Relaxed structures: LaCr2Si2C

In LaCr2Si2C, a fraction x of the Si atoms was replaced by Ge. Every composition used one cell of 12 atoms with 4 of these sites, and the atoms and the lattice relaxed.

La2Cr4Si3GeC2 (I4mm), spin-polarized, relaxed in r2SCAN:
{"group": "I4mm", "cell": {"a": 5.698, "c": 11.222}, "sites": [["C", "4b", 0, 0.5, 0.2502], ["Cr", "8c", 0.249, 0.249, 0.7513], ["Ge", "2a", 0, 0, 0.1098], ["La", "4b", 0, 0.5, 0.4997], ["Si", "2a", 0, 0, 0.3891], ["Si", "2a", 0, 0, 0.6131], ["Si", "2a", 0, 0, 0.8829]]}

La2Cr4SiGe3C2 (I4mm), spin-polarized, relaxed in r2SCAN:
{"group": "I4mm", "cell": {"a": 5.723, "c": 11.417}, "sites": [["C", "4b", 0, 0.5, 0.2503], ["Cr", "8c", 0.2487, 0.2487, 0.7514], ["Ge", "2a", 0, 0, 0.1085], ["Ge", "2a", 0, 0, 0.3871], ["Ge", "2a", 0, 0, 0.614], ["La", "4b", 0, 0.5, 0.4997], ["Si", "2a", 0, 0, 0.8847]]}

LaCr2Ge2C (P4/mmm), spin-polarized, relaxed in r2SCAN:
{"group": "P4/mmm", "cell": {"a": 4.054, "c": 5.762}, "sites": [["C", "1b", 0, 0, 0.5], ["Cr", "2e", 0, 0.5, 0.5], ["Ge", "2h", 0.5, 0.5, 0.2255], ["La", "1a", 0, 0, 0]]}

LaCr2Ge2C (P4/mmm), spin-polarized, relaxed in HSE06:
{"group": "P4/mmm", "cell": {"a": 4.075, "c": 5.774}, "sites": [["C", "1b", 0, 0, 0.5], ["Cr", "2e", 0, 0.5, 0.5], ["Ge", "2h", 0.5, 0.5, 0.2198], ["La", "1a", 0, 0, 0]]}
